Relaxed structures: Rb2KInF6

In Rb2KInF6, every Rb atom was replaced by Li, Na or Ag. Each began in the structure of Rb2KInF6, and the atoms and the lattice relaxed within its symmetry.

Li2KInF6 (Fm-3m), unstable to distortion according to a learned potential, relaxed in PBEsol (VASP):
{"group": "Fm-3m", "cell": {"a": 8.967}, "sites": [["F", "24e", 0, 0, 0.2303], ["In", "4a", 0, 0, 0], ["K", "4b", 0, 0, 0.5], ["Li", "8c", 0.25, 0.25, 0.25]]}

Na2KInF6 (Fm-3m), unstable to distortion according to a learned potential, relaxed in PBEsol (VASP):
{"group": "Fm-3m", "cell": {"a": 8.999}, "sites": [["F", "24e", 0, 0, 0.2298], ["In", "4a", 0, 0, 0], ["K", "4b", 0, 0, 0.5], ["Na", "8c", 0.25, 0.25, 0.25]]}

Ag2KInF6 (Fm-3m), unstable to distortion according to a learned potential, relaxed in PBEsol (VASP):
{"group": "Fm-3m", "cell": {"a": 8.89}, "sites": [["Ag", "8c", 0.25, 0.25, 0.25], ["F", "24e", 0, 0, 0.2315], ["In", "4a", 0, 0, 0], ["K", "4b", 0, 0, 0.5]]}
